Trigonal V2W3 from first principles

This crystal was derived from V2Mo3 (R-3m) by replacing Mo by W.

How was it computed?
Structure relaxed by r2SCAN in a DFT program. Relaxed separately: the hybrid HSE06.

Computing times, on virtual CPUs of a shared AMD EPYC server
Method | k-points | One run
r2SCAN | 10×10×10 | 39 s on 1 CPU
r2SCAN+D3(BJ)-ATM | 10×10×10 | 31 s on 1 CPU
HSE06 | 8×8×8 | 40 s on 4 CPUs
One run is the wall time to compute the 5-atom cell from scratch, at fixed geometry with those k-points, plus any analysis of its bands, orbitals and charges, which differs between methods.

The plasma energy is the unscreened one, from the bands' slopes on the Fermi surface, which was sampled on a fine grid of its own, and not on the k-mesh. It is not the plasmon's energy, which is shifted by transitions between bands. Among metals that have been measured, Drude fits to optical data mostly come within 10% of such values for simple and noble metals. They are up to about 40% lower for transition metals and their compounds, and lower still for strongly correlated ones. The mean over directions is a root mean square. Spin-orbit coupling can matter with W: in tests on metals with 5d elements, it lowered the plasma energy by 5% typically and 17% at most. The resistivity is only the part that phonons cause in a perfect, ordered crystal, by the Boltzmann equation with harmonic phonons and no thermal expansion. In tests, half of 74 compounds measured 1.1 to 2 times r2SCAN's value, or 1.2 to 2.1 times PBEsol's, in part from their defects. A quarter measured more, carbides often several times as much, and a few about a third less than was computed. Spin-orbit coupling is left out, and can matter with W: in tests with Ta, W, Re, Ir and Pt, leaving it out put the resistivity 4 to 36% low. The mean over directions is the inverse of the mean conductivity, and is near a polycrystal's value. HSE06 tends to make a metal's bands too wide and its moments too large, so a GGA is often nearer to measurement.

What does the calculation predict?
Property | Method and value
Formation energy (eV/atom) | r2SCAN gives −0.100, HSE06 gives −0.107
Volume per atom (Å³) | r2SCAN gives 14.78, HSE06 gives 14.66
Resistivity from phonons at 300 K (mean over directions), in μΩ cm | r2SCAN gives 6.3
Drude plasma energy (mean over directions), in eV | r2SCAN gives 5.84

It has no band gap in r2SCAN, and the states at the Fermi level are mainly V d and W d. It has none in HSE06 either.

What is known of its stability?
At 0 K, r2SCAN finds no imaginary vibration in a supercell of 320 atoms.

Where are the atoms?
The crystal is trigonal (R-3m). Its primitive cell in extended XYZ format, in Å:
5
Lattice="2.1781 1.2575 4.4964 -2.1781 1.2575 4.4964 0 -2.515 4.4964" pbc="T T T"
V 0 0 5.378
V 0 0 8.111
W 0 0 0
W 0 0 2.702
W 0 0 10.787